Crystal record: Zr2V3N5 (R-3m)

Zr2V3N5 was modelled from Zr2Nb3N5 (R-3m; itself made from NbN by substitution) by replacing Nb by V.

Method
VASP relaxed the cell in PBE, with PBE PAW potentials (N, V_sv, Zr_sv), a 520 eV cutoff, Gaussian smearing of 0.1 eV. A copy was also relaxed with the machine-learned potential MACE-MPA-0.

Computing times, on virtual CPUs of a shared Intel Xeon (Granite Rapids) server
Method | k-points | One run
PBE (VASP) | 11×11×11 | 3.4 min on 16 CPUs
MACE-MPA-0 | n/a | under 1 s on 1 CPU
One run is the wall time to compute the 10-atom cell from scratch, at fixed geometry with those k-points, plus any analysis of its bands, orbitals and charges, which differs between methods.

A machine-learned potential finds that this structure, once disturbed, distorts and gains at least 8 meV per atom. The density of states is a broadened average over interpolated bands, and can be 20% or more from the value at the Fermi level itself. In a related crystal, the density of states at E_F still moved on a denser k-mesh. The spins were started parallel, and another order may lie lower.

Structure
The crystal is trigonal (R-3m). Its primitive cell in POSCAR format:
Zr2V3N5
1.0
-1.5366 2.6615 0
1.5366 2.6615 0
-1.5366 -0.8872 -12.3356
N Zr V
5 2 3
Direct
0.9083 0.1833 0.275
0.5 0 0.5
0.0917 0.8167 0.725
0.6969 0.6062 0.9093
0.3031 0.3938 0.0907
0.2042 0.5917 0.3875
0.7958 0.4083 0.6125
0.3948 0.2103 0.8155
0 0 0
0.6052 0.7897 0.1845

Properties
Property | PBE | MACE-MPA-0
Formation energy (eV/atom) | −1.214 | −1.264
Spin moment per atom (μB) | 0.02 | n/a
Volume per atom (Å³) | 10.09 | 10.14
Bulk modulus (GPa) | n/a | 245
Density of states at E_F (states/eV per atom) | 0.72 | n/a

It has no band gap in PBE, and the states at the Fermi level are mainly V d. PBE in our DFT code has no result, as its electronic state failed the program's own checks.

Stability
At 0 K, MACE-MPA-0 finds no imaginary vibration in a supercell of 40 atoms.